Crystal record: Co4Ta2O9 (P-3c1)

The starting structure is Materials Project mp-863438.

Method
VASP relaxed the atoms and the lattice in PBE+U, with PBE PAW potentials (O, Co, Ta_pv), a 520 eV cutoff, Gaussian smearing of 0.05 eV, U = 3.32 eV on Co d and 5×5×2 k-points along the computed cell's own vectors. r2SCAN was run once at that geometry, with no U, from the same starting spins. The spins are collinear and spin–orbit coupling is left out, so no moment has an orbital part. An atom's moment is the part within a sphere round it, so the atoms' moments needn't add up to the cell's. In a test, such moments on V to Ni lay typically 0.2 to 0.4 μB from measured ordered moments. In a test, a search of spin orders like the one below ended with antiparallel spins for three in four known antiferromagnets, and with parallel ones for seven in eight ferromagnets.

Computing times, on virtual CPUs of a shared Intel Xeon server
Method | k-points | Work | Runs | Total CPU time
PBE+U (VASP) | 5×5×2 | 1 cell of 30 atoms, relaxed | 4 | 4.1 h
r2SCAN (VASP) | 5×5×2 | 1 cell of 30 atoms, fixed geometry | 1 | 98 min
A total includes any relaxation, mostly from another method's geometry, and further runs for band edges, spin states, other properties or references, whose cells and meshes can differ.

The PBE+U formation energy is against the pure elements, each relaxed by the same method but with no U on Co. It includes the fitted corrections of Wang et al. (2021) that the Materials Project uses: −0.687 eV for each O and −1.638 eV for each Co. In a test on known compounds, such values lay typically 0.05 eV per atom from measured enthalpies, and over 0.18 in one case of ten. It doesn't show whether the crystal is stable against other compounds.

Results
Net spin moment of the 30-atom cell: PBE+U gives 24.00 μB, r2SCAN gives 24.00 μB
Formation energy: PBE+U gives −2.256 eV/atom
Volume: PBE+U gives 11.18 Å³ per atom

In PBE+U the state given has parallel spins, and a gap at the computed k-points. Its spins started with sizes of 4 μB on Co. The crystal was first relaxed from a start with parallel spins, and two other patterns of signs were then tried at that geometry. The first state is the one given. The nearest other had antiparallel spins that cancel, and lay 424 meV per atom of Co above it. An order that wasn't tried may lie lower. The relaxation kept the symmetry of the atoms and their starting spins. Any distortions of under 0.02 Å were then averaged out.

Structure
The crystal is trigonal (P-3c1). Its 30-atom cell in JSON:
{"lattice_angstrom": [[5.2124, 0.0, 0.0], [-2.6062, 4.5141, 0.0], [0.0, 0.0, 14.2594]], "species": ["O", "O", "O", "O", "O", "O", "O", "O", "O", "O", "O", "O", "O", "O", "O", "O", "O", "O", "Co", "Co", "Co", "Co", "Co", "Co", "Co", "Co", "Ta", "Ta", "Ta", "Ta"], "fractional": [[0.0, 0.7125, 0.25], [0.0229, 0.6808, 0.9158], [0.3192, 0.9771, 0.4158], [0.0, 0.2875, 0.75], [0.0229, 0.3421, 0.4158], [0.3192, 0.3421, 0.9158], [0.2875, 0.2875, 0.25], [0.3421, 0.3192, 0.5842], [0.6579, 0.9771, 0.9158], [0.2875, 0.0, 0.75], [0.3421, 0.0229, 0.0842], [0.6579, 0.6808, 0.4158], [0.7125, 0.7125, 0.75], [0.6808, 0.6579, 0.0842], [0.9771, 0.6579, 0.5842], [0.6808, 0.0229, 0.5842], [0.7125, 0.0, 0.25], [0.9771, 0.3192, 0.0842], [0.3333, 0.6667, 0.5154], [0.3333, 0.6667, 0.8071], [0.3333, 0.6667, 0.3071], [0.3333, 0.6667, 0.0154], [0.6667, 0.3333, 0.6929], [0.6667, 0.3333, 0.1929], [0.6667, 0.3333, 0.4846], [0.6667, 0.3333, 0.9846], [0.0, 0.0, 0.6425], [0.0, 0.0, 0.8575], [0.0, 0.0, 0.1425], [0.0, 0.0, 0.3575]]}

Spin moments in μB, in the same order of atoms:
PBE+U: 0.08 0.08 0.08 0.08 0.08 0.08 0.08 0.08 0.08 0.08 0.08 0.08 0.08 0.08 0.08 0.08 0.08 0.08 2.73 2.72 2.72 2.73 2.72 2.72 2.73 2.73 0.07 0.07 0.07 0.07
r2SCAN: 0.10 0.10 0.10 0.10 0.10 0.10 0.10 0.10 0.10 0.10 0.10 0.10 0.10 0.10 0.10 0.10 0.10 0.10 2.69 2.68 2.68 2.69 2.68 2.68 2.69 2.69 0.06 0.06 0.06 0.06

Experiment
The measured lattice constant a is 5.17 Å (Lee et al., 2020; one of 2 reports), while PBE+U gives 5.212 Å. The measured lattice constant c is 14.13 Å (Lee et al., 2020; one of 2 reports), while PBE+U gives 14.259 Å. The measured magnetic order is antiferromagnetic (Solovyev and Kolodiazhnyi, 2016; one of 2 reports). The measured ordered moment of Co is 2.04 μB at 15 K (Choi et al., 2021; it includes the orbital moment), while PBE+U gives 2.73 μB.